Relaxed structures: HgIn2Te4

In HgIn2Te4, every In atom was replaced by Al or Tl. Each began in the structure of HgIn2Te4, and the atoms and the lattice relaxed within its symmetry.

HgIn2Te4 (I-4), relaxed in PBEsol (GPAW):
{"group": "I-4", "cell": {"a": 6.221, "c": 12.37}, "sites": [["Hg", "2a", 0, 0, 0], ["In", "2b", 0, 0, 0.5], ["In", "2d", 0, 0.5, 0.75], ["Te", "8g", 0.2181, 0.2779, 0.3599]]}

HgTl2Te4 (I-4), relaxed in PBEsol (GPAW):
{"group": "I-4", "cell": {"a": 6.201, "c": 12.614}, "sites": [["Hg", "2a", 0, 0, 0], ["Te", "8g", 0.2072, 0.7122, 0.1407], ["Tl", "2b", 0, 0, 0.5], ["Tl", "2d", 0, 0.5, 0.75]]}

HgTl2Te4 (I-4), held on the lattice of HgIn2Te4, relaxed in r2SCAN (VASP):
{"group": "I-4", "cell": {"a": 6.358, "c": 12.568}, "sites": [["Hg", "2a", 0, 0, 0], ["Te", "8g", 0.2159, 0.7203, 0.1387], ["Tl", "2b", 0, 0, 0.5], ["Tl", "2d", 0, 0.5, 0.75]]}

HgTl2Te4 (I-4), held on the lattice of HgIn2Te4, relaxed in PBEsol (GPAW):
{"group": "I-4", "cell": {"a": 6.222, "c": 12.369}, "sites": [["Hg", "2a", 0, 0, 0], ["Te", "8g", 0.2066, 0.7116, 0.1419], ["Tl", "2b", 0, 0, 0.5], ["Tl", "2d", 0, 0.5, 0.75]]}
